Relaxed structures: TaW3Ni2

In TaW3Ni2, every W atom was replaced by Fe, Nb or Mo. Each began in the structure of TaW3Ni2, and the atoms and the lattice relaxed within its symmetry.

TaW3Ni2 (Fmm2), relaxed in BEEF-vdW (VASP):
{"group": "Fmm2", "cell": {"a": 4.771, "b": 8.556, "c": 8.643}, "sites": [["Ni", "8b", 0.25, 0.25, 0.2498], ["Ta", "4a", 0, 0, 0.3408], ["W", "4a", 0, 0, 0.6587], ["W", "8c", 0, 0.1581, 0.0005]]}

TaW3Ni2 (Fmm2), relaxed in HISS (our DFT code):
{"group": "Fmm2", "cell": {"a": 4.702, "b": 8.416, "c": 8.573}, "sites": [["Ni", "8b", 0.25, 0.25, 0.2508], ["Ta", "4a", 0, 0, 0.3375], ["W", "4a", 0, 0, 0.6558], ["W", "8c", 0, 0.1593, 0.0025]]}

TaFe3Ni2 (Fmm2), spin-polarized, relaxed in PBEsol (our DFT code):
{"group": "Fmm2", "cell": {"a": 4.6, "b": 8.114, "c": 7.846}, "sites": [["Fe", "4a", 0, 0, 0.3309], ["Fe", "8c", 0, 0.1489, 0.0066], ["Ni", "8b", 0.25, 0.25, 0.2586], ["Ta", "4a", 0, 0, 0.6387]]}

TaFe3Ni2 (Fmm2), spin-polarized, relaxed in BEEF-vdW (VASP):
{"group": "Fmm2", "cell": {"a": 4.691, "b": 8.235, "c": 8.009}, "sites": [["Fe", "4a", 0, 0, 0.331], ["Fe", "8c", 0, 0.1489, 0.0064], ["Ni", "8b", 0.25, 0.25, 0.2587], ["Ta", "4a", 0, 0, 0.6388]]}

TaNb3Ni2 (Fmm2), relaxed in PBEsol (our DFT code):
{"group": "Fmm2", "cell": {"a": 4.816, "b": 8.677, "c": 8.753}, "sites": [["Nb", "4a", 0, 0, 0.658], ["Nb", "8c", 0, 0.1579, 0.0003], ["Ni", "8b", 0.25, 0.25, 0.2502], ["Ta", "4a", 0, 0, 0.3409]]}

TaNb3Ni2 (Fmm2), relaxed in BEEF-vdW (VASP):
{"group": "Fmm2", "cell": {"a": 4.885, "b": 8.785, "c": 8.861}, "sites": [["Nb", "4a", 0, 0, 0.6577], ["Nb", "8c", 0, 0.1574, 0.0003], ["Ni", "8b", 0.25, 0.25, 0.2502], ["Ta", "4a", 0, 0, 0.3413]]}

TaMo3Ni2 (Fmm2), relaxed in PBEsol (our DFT code):
{"group": "Fmm2", "cell": {"a": 4.729, "b": 8.399, "c": 8.509}, "sites": [["Mo", "4a", 0, 0, 0.6587], ["Mo", "8c", 0, 0.1546, 0.9997], ["Ni", "8b", 0.25, 0.25, 0.2492], ["Ta", "4a", 0, 0, 0.3433]]}

TaMo3Ni2 (Fmm2), relaxed in BEEF-vdW (VASP):
{"group": "Fmm2", "cell": {"a": 4.802, "b": 8.499, "c": 8.619}, "sites": [["Mo", "4a", 0, 0, 0.6585], ["Mo", "8c", 0, 0.1527, 0.9996], ["Ni", "8b", 0.25, 0.25, 0.2492], ["Ta", "4a", 0, 0, 0.3438]]}

TaMo3Ni2 (Fmm2), relaxed in HSE06 (our DFT code):
{"group": "Fmm2", "cell": {"a": 4.749, "b": 8.367, "c": 8.553}, "sites": [["Mo", "4a", 0, 0, 0.6585], ["Mo", "8c", 0, 0.1498, 0], ["Ni", "8b", 0.25, 0.25, 0.2492], ["Ta", "4a", 0, 0, 0.3432]]}

TaMo3Ni2 (Fmm2), relaxed in HISS (our DFT code):
{"group": "Fmm2", "cell": {"a": 4.749, "b": 8.338, "c": 8.515}, "sites": [["Mo", "4a", 0, 0, 0.658], ["Mo", "8c", 0, 0.1479, 0.0002], ["Ni", "8b", 0.25, 0.25, 0.2491], ["Ta", "4a", 0, 0, 0.3433]]}

TaNb3Ni2 (Fmm2), held on the lattice of TaW3Ni2, relaxed in r2SCAN (our DFT code):
{"group": "Fmm2", "cell": {"a": 4.731, "b": 8.484, "c": 8.577}, "sites": [["Nb", "4a", 0, 0, 0.6575], ["Nb", "8c", 0, 0.1574, 0.0003], ["Ni", "8b", 0.25, 0.25, 0.2502], ["Ta", "4a", 0, 0, 0.3415]]}

TaNb3Ni2 (Fmm2), held on the lattice of TaW3Ni2, relaxed in PBEsol (our DFT code):
{"group": "Fmm2", "cell": {"a": 4.712, "b": 8.462, "c": 8.535}, "sites": [["Nb", "4a", 0, 0, 0.6574], ["Nb", "8c", 0, 0.1572, 0.0003], ["Ni", "8b", 0.25, 0.25, 0.2501], ["Ta", "4a", 0, 0, 0.3418]]}

TaNb3Ni2 (Fmm2), held on the lattice of TaW3Ni2, relaxed in BEEF-vdW (VASP):
{"group": "Fmm2", "cell": {"a": 4.771, "b": 8.556, "c": 8.643}, "sites": [["Nb", "4a", 0, 0, 0.6573], ["Nb", "8c", 0, 0.157, 0.0002], ["Ni", "8b", 0.25, 0.25, 0.2501], ["Ta", "4a", 0, 0, 0.3421]]}
